Relaxed structures: NbV5

In NbV5, every Nb atom was replaced by Ti or Ta. Each began in the structure of NbV5, and the atoms and the lattice relaxed within its symmetry.

NbV5 (P-3m1), relaxed in OFR2 (VASP):
{"group": "P-3m1", "cell": {"a": 4.286, "c": 5.239}, "sites": [["Nb", "1a", 0, 0, 0], ["V", "1b", 0, 0, 0.5], ["V", "2d", "1/3", "2/3", 0.1749], ["V", "2d", "1/3", "2/3", 0.6547]]}

TiV5 (P-3m1), relaxed in PBEsol (GPAW):
{"group": "P-3m1", "cell": {"a": 4.216, "c": 5.292}, "sites": [["Ti", "1a", 0, 0, 0], ["V", "1b", 0, 0, 0.5], ["V", "2d", "1/3", "2/3", 0.1858], ["V", "2d", "1/3", "2/3", 0.6717]]}

TiV5 (P-3m1), relaxed in OFR2 (VASP):
{"group": "P-3m1", "cell": {"a": 4.22, "c": 5.318}, "sites": [["Ti", "1a", 0, 0, 0], ["V", "1b", 0, 0, 0.5], ["V", "2d", "1/3", "2/3", 0.1876], ["V", "2d", "1/3", "2/3", 0.6733]]}

TaV5 (P-3m1), relaxed in OFR2 (VASP):
{"group": "P-3m1", "cell": {"a": 4.28, "c": 5.271}, "sites": [["Ta", "1a", 0, 0, 0], ["V", "1b", 0, 0, 0.5], ["V", "2d", "1/3", "2/3", 0.1803], ["V", "2d", "1/3", "2/3", 0.6626]]}
